Relaxed structures: AgBiSe2

In AgBiSe2, every Ag atom was replaced by Na, Cu, In or Au. Each began in the structure of AgBiSe2, and the atoms and the lattice relaxed within its symmetry.

NaBiSe2 (R-3m), relaxed in r2SCAN (VASP):
{"group": "R-3m", "cell": {"a": 4.197, "c": 21.102}, "sites": [["Bi", "3b", 0, 0, 0.5], ["Na", "3a", 0, 0, 0], ["Se", "6c", 0, 0, 0.2469]]}

NaBiSe2 (R-3m), relaxed in revPBE+D3(BJ) (CP2K):
{"group": "R-3m", "cell": {"a": 4.153, "c": 20.662}, "sites": [["Bi", "3b", 0, 0, 0.5], ["Na", "3a", 0, 0, 0], ["Se", "6c", 0, 0, 0.2489]]}

CuBiSe2 (R-3m), unstable to distortion according to a learned potential, relaxed in revPBE+D3(BJ) (CP2K):
{"group": "R-3m", "cell": {"a": 3.975, "c": 18.711}, "sites": [["Bi", "3b", 0, 0, 0.5], ["Cu", "3a", 0, 0, 0], ["Se", "6c", 0, 0, 0.2641]]}

InBiSe2 (R-3m), relaxed in revPBE+D3(BJ) (CP2K):
{"group": "R-3m", "cell": {"a": 4.227, "c": 21.155}, "sites": [["Bi", "3b", 0, 0, 0.5], ["In", "3a", 0, 0, 0], ["Se", "6c", 0, 0, 0.2466]]}

AuBiSe2 (R-3m), unstable to distortion according to a learned potential, relaxed in PBEsol (VASP):
{"group": "R-3m", "cell": {"a": 4.128, "c": 18.98}, "sites": [["Au", "3a", 0, 0, 0], ["Bi", "3b", 0, 0, 0.5], ["Se", "6c", 0, 0, 0.2592]]}

AuBiSe2 (R-3m), unstable to distortion according to a learned potential, relaxed in revPBE+D3(BJ) (CP2K):
{"group": "R-3m", "cell": {"a": 4.136, "c": 18.796}, "sites": [["Au", "3a", 0, 0, 0], ["Bi", "3b", 0, 0, 0.5], ["Se", "6c", 0, 0, 0.2583]]}

NaBiSe2 (R-3m), held on the lattice of AgBiSe2, relaxed in r2SCAN (VASP):
{"group": "R-3m", "cell": {"a": 4.17, "c": 19.796}, "sites": [["Bi", "3b", 0, 0, 0.5], ["Na", "3a", 0, 0, 0], ["Se", "6c", 0, 0, 0.2505]]}

NaBiSe2 (R-3m), held on the lattice of AgBiSe2, relaxed in revPBE+D3(BJ) (CP2K):
{"group": "R-3m", "cell": {"a": 4.13, "c": 19.196}, "sites": [["Bi", "3b", 0, 0, 0.5], ["Na", "3a", 0, 0, 0], ["Se", "6c", 0, 0, 0.2527]]}
